Relaxed structures: CaY2ZrP4

One point defect at a time was put into CaY2ZrP4: Zr-on-Ca antisite; Y vacancy (site 1 of 2); Y vacancy (site 2 of 2). The perfect cell has 32 atoms. Its lattice was held, and the atoms relaxed.

CaY2ZrP4 (P2/m), relaxed in r2SCAN+D3(BJ):
{"group": "P2/m", "cell": {"a": 6.787, "b": 3.932, "c": 6.856, "beta": 109.1}, "sites": [["Ca", "1a", 0, 0, 0], ["P", "2m", 0.2392, 0, 0.7367], ["P", "2n", 0.2462, 0.5, 0.262], ["Y", "1e", 0.5, 0.5, 0], ["Y", "1g", 0.5, 0, 0.5], ["Zr", "1f", 0, 0.5, 0.5]]}

A neutral Zr-on-Ca antisite in CaY2ZrP4 (P2/m), 32-atom cell, relaxed in r2SCAN:
{"group": "C2/m", "cell": {"a": 13.637, "b": 15.805, "c": 7.958, "beta": 125.02}, "sites": [["Ca", "2b", 0, 0.5, 0], ["Ca", "4g", 0, 0.2505, 0], ["P", "4i", 0.2435, 0, 0.2533], ["P", "4i", 0.2486, 0, 0.7351], ["P", "8j", 0.006, 0.1197, 0.249], ["P", "8j", 0.0082, 0.3741, 0.2648], ["P", "8j", 0.2479, 0.2493, 0.7356], ["Y", "2c", 0, 0, 0.5], ["Y", "2d", 0, 0.5, 0.5], ["Y", "4h", 0, 0.2472, 0.5], ["Y", "8j", 0.2487, 0.375, 0.9989], ["Zr", "2a", 0, 0, 0], ["Zr", "8j", 0.2476, 0.3747, 0.498]]}

A neutral Zr-on-Ca antisite in CaY2ZrP4 (P2/m), 32-atom cell, relaxed in PBEsol:
{"group": "C2/m", "cell": {"a": 13.45, "b": 15.576, "c": 7.849, "beta": 124.97}, "sites": [["Ca", "2b", 0, 0.5, 0], ["Ca", "4g", 0, 0.2505, 0], ["P", "4i", 0.244, 0, 0.2535], ["P", "4i", 0.2488, 0, 0.7356], ["P", "8j", 0.0059, 0.1202, 0.2491], ["P", "8j", 0.0078, 0.3741, 0.2635], ["P", "8j", 0.2485, 0.2494, 0.7365], ["Y", "2c", 0, 0, 0.5], ["Y", "2d", 0, 0.5, 0.5], ["Y", "4h", 0, 0.2468, 0.5], ["Y", "8j", 0.2489, 0.375, 0.9988], ["Zr", "2a", 0, 0, 0], ["Zr", "8j", 0.2483, 0.3749, 0.4992]]}

A neutral Zr-on-Ca antisite in CaY2ZrP4 (P2/m), 32-atom cell, relaxed in r2SCAN+D3(BJ):
{"group": "C2/m", "cell": {"a": 13.573, "b": 15.729, "c": 7.913, "beta": 125.04}, "sites": [["Ca", "2b", 0, 0.5, 0], ["Ca", "4g", 0, 0.2505, 0], ["P", "4i", 0.2437, 0, 0.2534], ["P", "4i", 0.2487, 0, 0.7355], ["P", "8j", 0.0059, 0.1199, 0.2489], ["P", "8j", 0.008, 0.3741, 0.2642], ["P", "8j", 0.2482, 0.2493, 0.7361], ["Y", "2c", 0, 0, 0.5], ["Y", "2d", 0, 0.5, 0.5], ["Y", "4h", 0, 0.2471, 0.5], ["Y", "8j", 0.2486, 0.375, 0.9989], ["Zr", "2a", 0, 0, 0], ["Zr", "8j", 0.2477, 0.3747, 0.4981]]}

A neutral Y vacancy (site 1 of 2) in CaY2ZrP4 (P2/m), 32-atom cell, relaxed in r2SCAN:
{"group": "C2/m", "cell": {"a": 13.637, "b": 15.805, "c": 7.958, "beta": 125.02}, "sites": [["Ca", "8j", 0.2469, 0.3765, 0.9994], ["P", "4i", 0.2312, 0, 0.7243], ["P", "4i", 0.2424, 0.5, 0.7378], ["P", "8j", 0.0012, 0.1251, 0.2615], ["P", "8j", 0.0025, 0.3724, 0.2735], ["P", "8j", 0.2438, 0.2495, 0.7395], ["Y", "2a", 0, 0, 0], ["Y", "4g", 0, 0.2539, 0], ["Y", "8j", 0.2483, 0.3755, 0.4976], ["Zr", "2c", 0, 0, 0.5], ["Zr", "2d", 0, 0.5, 0.5], ["Zr", "4h", 0, 0.2518, 0.5]]}

A neutral Y vacancy (site 1 of 2) in CaY2ZrP4 (P2/m), 32-atom cell, relaxed in PBEsol:
{"group": "C2/m", "cell": {"a": 13.45, "b": 15.576, "c": 7.849, "beta": 124.97}, "sites": [["Ca", "8j", 0.247, 0.3764, 0.9993], ["P", "4i", 0.2329, 0, 0.7265], ["P", "4i", 0.2428, 0.5, 0.739], ["P", "8j", 0.0007, 0.1254, 0.2613], ["P", "8j", 0.0023, 0.3735, 0.2711], ["P", "8j", 0.2436, 0.2495, 0.7401], ["Y", "2a", 0, 0, 0], ["Y", "4g", 0, 0.2533, 0], ["Y", "8j", 0.2486, 0.3754, 0.4982], ["Zr", "2c", 0, 0, 0.5], ["Zr", "2d", 0, 0.5, 0.5], ["Zr", "4h", 0, 0.2514, 0.5]]}

A neutral Y vacancy (site 1 of 2) in CaY2ZrP4 (P2/m), 32-atom cell, relaxed in r2SCAN+D3(BJ):
{"group": "C2/m", "cell": {"a": 13.573, "b": 15.729, "c": 7.913, "beta": 125.04}, "sites": [["Ca", "8j", 0.2469, 0.3765, 0.9994], ["P", "4i", 0.2321, 0, 0.7257], ["P", "4i", 0.2427, 0.5, 0.7385], ["P", "8j", 0.001, 0.1252, 0.2613], ["P", "8j", 0.0024, 0.3729, 0.2721], ["P", "8j", 0.2438, 0.2496, 0.74], ["Y", "2a", 0, 0, 0], ["Y", "4g", 0, 0.254, 0], ["Y", "8j", 0.2483, 0.3755, 0.4975], ["Zr", "2c", 0, 0, 0.5], ["Zr", "2d", 0, 0.5, 0.5], ["Zr", "4h", 0, 0.2519, 0.5]]}

A neutral Y vacancy (site 2 of 2) in CaY2ZrP4 (P2/m), 32-atom cell, relaxed in r2SCAN:
{"group": "C2/m", "cell": {"a": 13.637, "b": 15.805, "c": 7.958, "beta": 125.02}, "sites": [["Ca", "2a", 0, 0, 0], ["Ca", "2b", 0, 0.5, 0], ["Ca", "4g", 0, 0.2514, 0], ["P", "4i", 0.242, 0, 0.7241], ["P", "4i", 0.2492, 0.5, 0.7386], ["P", "8j", 0.0063, 0.3754, 0.2611], ["P", "8j", 0.0113, 0.1246, 0.2673], ["P", "8j", 0.2484, 0.2495, 0.7369], ["Y", "2d", 0, 0.5, 0.5], ["Y", "4h", 0, 0.2499, 0.5], ["Y", "8j", 0.2449, 0.1238, 0.9914], ["Zr", "8j", 0.2453, 0.1241, 0.4971]]}

A neutral Y vacancy (site 2 of 2) in CaY2ZrP4 (P2/m), 32-atom cell, relaxed in PBEsol:
{"group": "C2/m", "cell": {"a": 13.45, "b": 15.576, "c": 7.849, "beta": 124.97}, "sites": [["Ca", "2a", 0, 0, 0], ["Ca", "2b", 0, 0.5, 0], ["Ca", "4g", 0, 0.2492, 0], ["P", "4i", 0.2404, 0, 0.7226], ["P", "4i", 0.2492, 0.5, 0.7389], ["P", "8j", 0.0061, 0.3749, 0.2597], ["P", "8j", 0.0112, 0.1224, 0.2707], ["P", "8j", 0.2489, 0.2498, 0.7376], ["Y", "2d", 0, 0.5, 0.5], ["Y", "4h", 0, 0.2496, 0.5], ["Y", "8j", 0.2457, 0.1238, 0.9923], ["Zr", "8j", 0.2472, 0.1244, 0.4983]]}

A neutral Y vacancy (site 2 of 2) in CaY2ZrP4 (P2/m), 32-atom cell, relaxed in r2SCAN+D3(BJ):
{"group": "C2/m", "cell": {"a": 13.573, "b": 15.729, "c": 7.913, "beta": 125.04}, "sites": [["Ca", "2a", 0, 0, 0], ["Ca", "2b", 0, 0.5, 0], ["Ca", "4g", 0, 0.2507, 0], ["P", "4i", 0.2414, 0, 0.7238], ["P", "4i", 0.2492, 0.5, 0.7388], ["P", "8j", 0.0062, 0.3753, 0.2604], ["P", "8j", 0.0111, 0.1239, 0.268], ["P", "8j", 0.2487, 0.2496, 0.7373], ["Y", "2d", 0, 0.5, 0.5], ["Y", "4h", 0, 0.2497, 0.5], ["Y", "8j", 0.245, 0.1237, 0.9915], ["Zr", "8j", 0.2459, 0.1241, 0.4975]]}
